Relaxed structures: Pb3Ti2SnO9

In Pb3Ti2SnO9, every Ti atom was replaced by Zr or Hf. Each began in the structure of Pb3Ti2SnO9, and the atoms and the lattice relaxed within its symmetry.

Pb3Ti2SnO9 (P4mm), relaxed in PBEsol (Quantum ESPRESSO) (doubtful):
{"group": "P4mm", "cell": {"a": 3.92, "c": 12.675}, "sites": [["O", "1b", 0.5, 0.5, 0.0042], ["O", "1b", 0.5, 0.5, 0.3278], ["O", "1b", 0.5, 0.5, 0.6819], ["O", "2c", 0, 0.5, 0.1636], ["O", "2c", 0, 0.5, 0.4848], ["O", "2c", 0, 0.5, 0.8419], ["Pb", "1a", 0, 0, 0.0392], ["Pb", "1a", 0, 0, 0.3597], ["Pb", "1a", 0, 0, 0.7191], ["Sn", "1b", 0.5, 0.5, 0.526], ["Ti", "1b", 0.5, 0.5, 0.1878], ["Ti", "1b", 0.5, 0.5, 0.8641]]}

Pb3Hf2SnO9 (P4mm), unstable to distortion according to a learned potential, relaxed in PBEsol (Quantum ESPRESSO) (doubtful):
{"group": "P4mm", "cell": {"a": 4.11, "c": 12.429}, "sites": [["Hf", "1b", 0.5, 0.5, 0.1851], ["Hf", "1b", 0.5, 0.5, 0.8503], ["O", "1b", 0.5, 0.5, 0.0107], ["O", "1b", 0.5, 0.5, 0.346], ["O", "1b", 0.5, 0.5, 0.6757], ["O", "2c", 0, 0.5, 0.1654], ["O", "2c", 0, 0.5, 0.4954], ["O", "2c", 0, 0.5, 0.8319], ["Pb", "1a", 0, 0, 0.0406], ["Pb", "1a", 0, 0, 0.375], ["Pb", "1a", 0, 0, 0.7059], ["Sn", "1b", 0.5, 0.5, 0.5155]]}

Pb3Zr2SnO9 (P4mm), held on the lattice of Pb3Ti2SnO9, relaxed in PBEsol (Quantum ESPRESSO) (doubtful):
{"group": "P4mm", "cell": {"a": 3.92, "c": 12.673}, "sites": [["O", "1b", 0.5, 0.5, 0.014], ["O", "1b", 0.5, 0.5, 0.3506], ["O", "1b", 0.5, 0.5, 0.6769], ["O", "2c", 0, 0.5, 0.1608], ["O", "2c", 0, 0.5, 0.4926], ["O", "2c", 0, 0.5, 0.8259], ["Pb", "1a", 0, 0, 0.0377], ["Pb", "1a", 0, 0, 0.373], ["Pb", "1a", 0, 0, 0.7018], ["Sn", "1b", 0.5, 0.5, 0.5229], ["Zr", "1b", 0.5, 0.5, 0.1953], ["Zr", "1b", 0.5, 0.5, 0.8595]]}
